Crystal record: Pr2MnN2Cl2 (I4/mmm)

This crystal was built from Ce2MnN2Cl2 (Fmmm; itself made from La2CuO4 by substitution) by replacing Ce by Pr.

Method
Structure relaxed by PBEsol in the program VASP. Relaxed separately: the machine-learned potential MACE-MPA-0.

Computing times, on virtual CPUs of a shared server
Method | k-points | One run
PBEsol (VASP) | 10×10×10 | 4 min on 16 CPUs
MACE-MPA-0 | n/a | under 1 s on 1 CPU
One run is the wall time to compute the 7-atom cell from scratch, at fixed geometry with those k-points, plus any analysis of its bands, orbitals and charges, which differs between methods.

The density of states is a broadened average over interpolated bands, and can be 20% or more from the value at the Fermi level itself. The formation energy's elemental references include antiferromagnetic fcc Mn. PBEsol: Without U the 4f levels lie too near the Fermi level. The spins were started parallel, and another order may lie lower.

Structure
The crystal is tetragonal (I4/mmm). Its primitive cell in JSON:
{"lattice_angstrom": [[0.0, 2.7313, -2.7313], [0.0, 2.7313, 2.7313], [7.6388, 0.0, -2.7313]], "species": ["N", "N", "Cl", "Cl", "Mn", "Pr", "Pr"], "fractional": [[0.5, 0.0, 0.0], [0.0, 0.5, 0.0], [0.8134, 0.1866, 0.3732], [0.1866, 0.8134, 0.6268], [0.0, 0.0, 0.0], [0.6016, 0.3984, 0.7969], [0.3984, 0.6016, 0.2031]]}

Stability
At 0 K, MACE-MPA-0 finds no imaginary vibration in a supercell of 28 atoms.

Properties
Formation energy (eV/atom): PBEsol gives −1.596, MACE-MPA-0 gives −1.505
Spin moment per atom (μB): PBEsol gives 1.02
Volume per atom (Å³): PBEsol gives 16.28, MACE-MPA-0 gives 18.12
Bulk modulus (GPa): MACE-MPA-0 gives 59
Density of states at E_F (states/eV per atom): PBEsol gives 2.33

It has no band gap in PBEsol, and the states at the Fermi level are mainly Pr f.